Computed properties of SrMg2AsP (Cmme)

This crystal was derived from BaMg2P2 (I4/mmm) by replacing Ba by Sr, then making a 2 + 2 superlattice of P and As (110) planes (on the ordered crystal's own axes).

Method
HSE06: hybrid DFT (VASP), gave the structure
r2SCAN: meta-GGA DFT (VASP), relaxed for itself
PET-MAD-S 1.6: machine-learned potential, relaxed for itself

Computing times, on virtual CPUs of a shared AMD EPYC server
Method | k-points | One run
HSE06 (VASP) | 3×3×2 | not given
r2SCAN (VASP) | 4×4×2 | not given
r2SCAN+D3(BJ) (GPAW) | 4×4×2 | 27 min on 8 CPUs
TASK (GPAW) | 4×4×2 | 15 min on 8 CPUs
B1WC (VASP) | 2×2×1 | not given
PET-MAD-S 1.6 | n/a | under 1 s on 1 CPU
One run is the wall time to compute the 20-atom cell from scratch, at fixed geometry with those k-points, plus any analysis of its bands, orbitals and charges, which differs between methods. Semilocal runs correct the energies, forces and stresses of HSE06 (VASP) for a coarse k-mesh, and a single run's time leaves them out.

A machine-learned potential finds that this structure, once disturbed, distorts and gains at least 48 meV per atom. The formation energy's elemental references include orthorhombic P. The HSE06 k-mesh is coarse, which can put its gap about 0.05 eV off.

Structure
data_SrMg2AsP
_symmetry_space_group_name_H-M 'Cmme'
_symmetry_Int_Tables_number 67
_cell_length_a 5.935
_cell_length_b 13.31
_cell_length_c 11.864
_cell_angle_alpha 90
_cell_angle_beta 90
_cell_angle_gamma 90
loop_
_atom_site_label
_atom_site_fract_x
_atom_site_fract_y
_atom_site_fract_z
Mg1 0.25 0 0.5
Mg2 0.25 0 0
Mg3 0.25 0 0.2466
As1 0 0.1198 0.3729
P1 0 0.6143 0.1228
Sr1 0 0.25 0.6317
Sr2 0 0.25 0.1189

Stability
At 0 K, PET-MAD-S 1.6 finds almost no stiffness against one strain.

Properties
Property | Method and value
Band gap (eV) | HSE06 gives 1.07, r2SCAN gives 0.90
Formation energy (eV/atom) | HSE06 gives −0.959, r2SCAN gives −1.019, PET-MAD-S 1.6 gives −1.030
Volume per atom (Å³) | HSE06 gives 23.43, r2SCAN gives 23.51, PET-MAD-S 1.6 gives 23.47
Harmonic-mean electron mass (m_e) | HSE06 gives 0.271, r2SCAN gives 0.287

In HSE06 the gap is indirect. PBEsol in the program VASP disagrees on the band gap, giving 0.29 eV. Local-orbital LDA in the program SIESTA disagrees on the band gap, giving 0.52 eV.